Relaxed structures: CdGa2O4

The amount of N in CdGa2O4 was varied, by putting it in place of one O atom in cells of 56 and 14 atoms. In each cell the atoms and the lattice relaxed.

N substituting for O in CdGa2O4 (Fd-3m), 3.12% N, spin-polarized, relaxed in PBEsol (VASP):
{"group": "R3m", "cell": {"a": 12.238, "c": 14.932}, "sites": [["Cd", "3a", 0, 0, 0.0003], ["Cd", "3a", 0, 0, 0.7491], ["Cd", "9b", 0.0004, 0.5002, 0.7499], ["Cd", "9b", 0.1669, 0.3338, 0.3331], ["Ga", "3a", 0, 0, 0.3757], ["Ga", "9b", 0.0838, 0.1676, 0.544], ["Ga", "9b", 0.1665, 0.0832, 0.2087], ["Ga", "9b", 0.1677, 0.3354, 0.7081], ["Ga", "18c", 0, 0.25, 0.8748], ["N", "3a", 0, 0, 0.6048], ["O", "3a", 0, 0, 0.1432], ["O", "9b", 0.0007, 0.5003, 0.1433], ["O", "9b", 0.0008, 0.5004, 0.6066], ["O", "9b", 0.0714, 0.1428, 0.2858], ["O", "9b", 0.0952, 0.1904, 0.7963], ["O", "9b", 0.1434, 0.0717, 0.4634], ["O", "9b", 0.1893, 0.0947, 0.9515], ["O", "18c", 0.0245, 0.2653, 0.6199], ["O", "18c", 0.0957, 0.4051, 0.7978]]}

N substituting for O in CdGa2O4 (Fd-3m), 12.5% N, spin-polarized, relaxed in PBEsol (VASP):
14
Lattice="0 4.3382 4.3382 4.3208 0.0174 4.3208 4.3382 4.3382 0" pbc="T T T"
Ga 1.1 1.078 1.1
Ga 3.261 3.238 1.1
O 3.1 3.098 3.1
O 5.579 5.577 3.1
Ga 3.245 1.093 3.245
Ga 1.1 3.238 3.261
Cd 4.332 4.344 4.332
O 7.715 5.3 5.249
N 5.242 7.773 5.242
O 5.574 3.103 5.574
O 3.1 5.577 5.579
Cd 6.468 6.547 6.468
O 5.249 5.3 7.715
O 7.715 7.765 7.715
